Crystal record: AgAuIn2Te4 (I-42m)

AgAuIn2Te4 was derived from AgCuIn2Te4 (I-42m) by replacing Cu by Au.

Method
The geometry is from r2SCAN (VASP, 500 eV cutoff) under symmetry constraints. Single-point runs followed with the hybrid HSE06 (VASP). Values from PBEsol (VASP) and the machine-learned potential PET-OMat-S+D3(BJ) follow a separate relaxation.

Computing times, on virtual CPUs of a shared Intel Xeon server
Method | k-points | One run
r2SCAN (VASP) | 6×6×6 | not given
PBEsol (VASP) | 6×6×6 | not given
MS2 (GPAW) | 6×6×6 | 4.1 min on 6 CPUs
TASK (GPAW) | 6×6×6 | 5.2 min on 4 CPUs
M06-HF (VASP) | 3×3×3 | not given
HSE06 (VASP) | 3×3×3 | not given
PET-OMat-S+D3(BJ) | n/a | under 1 s on 1 CPU
One run is the wall time to compute the 8-atom cell from scratch, at fixed geometry with those k-points, plus any analysis of its bands, orbitals and charges, which differs between methods.

Spin-orbit coupling is left out of the properties listed below, though the crystal holds Te. Optical values are for the mean permittivity over polarisations, from direct transitions, broadened by 0.1 eV or more, and lack excitons, local fields and phonons. They have a k-mesh of their own (10×10×10), which can leave them a few per cent off. In tests on known crystals, the index and extinction at 193 nm were typically 0.1 off, and at times 0.6.

Properties
Property | r2SCAN | HSE06 | PBEsol | PET-OMat-S+D3(BJ)
Band gap (eV) | 0.00 | 0.29 | 0.00 | n/a
Formation energy (eV/atom) | −0.330 | n/a | −0.190 | −0.167
Volume per atom (Å³) | 33.65 | n/a | 32.80 | 33.23
Reflectance at 589 nm (%) | 28.6 | n/a | 32.5 | n/a
Refractive index at 589 nm | 3.01 | n/a | 3.26 | n/a
Extinction coefficient at 193 nm | 2.15 | n/a | 1.99 | n/a

It has no band gap in r2SCAN. M06-HF typically makes a semiconductor's gap 4.5 eV too wide. The hybrid M06-HF in the program VASP disagrees on the band gap, giving 5.06 eV.

Stability
At 0 K, PET-OMat-S+D3(BJ) finds a vibration that is very soft or unstable.

Structure
data_AgAuIn2Te4
_symmetry_space_group_name_H-M 'I-42m'
_symmetry_Int_Tables_number 121
_cell_length_a 6.434
_cell_length_b 6.434
_cell_length_c 13.004
_cell_angle_alpha 90
_cell_angle_beta 90
_cell_angle_gamma 90
loop_
_atom_site_label
_atom_site_fract_x
_atom_site_fract_y
_atom_site_fract_z
Au1 0 0 0.5
Ag1 0 0 0
In1 0 0.5 0.25
Te1 0.2527 0.2527 0.1196

In has 4 Te at 2.84 Å; Ag has 4 Te at 2.78 Å.